Relaxed structures: PdPt

Shear strain was applied to PdPt between [11-20] and [0001]. The strain is the decrease of the right angle between them, in hundredths of a radian. Indices refer to the conventional cell of the ordered crystal (R-3m). On the cubic axes of the simpler crystal in which Pt and Pd aren't told apart, [0001] is of the type <111> and [11-20] is of the type <110>. Only the atoms relaxed in the strained cells.

PdPt (R-3m), +1.5% shear strain between [11-20] and [0001], relaxed in LDA (VASP):
{"group": "P-1", "cell": {"a": 2.733, "b": 2.733, "c": 4.73, "alpha": 89.59, "beta": 73.63, "gamma": 60.0}, "sites": [["Pd", "1g", 0, 0.5, 0.5], ["Pt", "1a", 0, 0, 0]]}

PdPt (R-3m), +3% shear strain between [11-20] and [0001], relaxed in LDA (VASP):
{"group": "P-1", "cell": {"a": 2.733, "b": 2.733, "c": 4.711, "alpha": 89.18, "beta": 73.99, "gamma": 60.01}, "sites": [["Pd", "1g", 0, 0.5, 0.5], ["Pt", "1a", 0, 0, 0]]}

PdPt (R-3m), +4.5% shear strain between [11-20] and [0001], relaxed in LDA (VASP):
{"group": "P-1", "cell": {"a": 2.733, "b": 2.733, "c": 4.692, "alpha": 88.77, "beta": 74.35, "gamma": 60.01}, "sites": [["Pd", "1g", 0, 0.5, 0.5], ["Pt", "1a", 0, 0, 0]]}
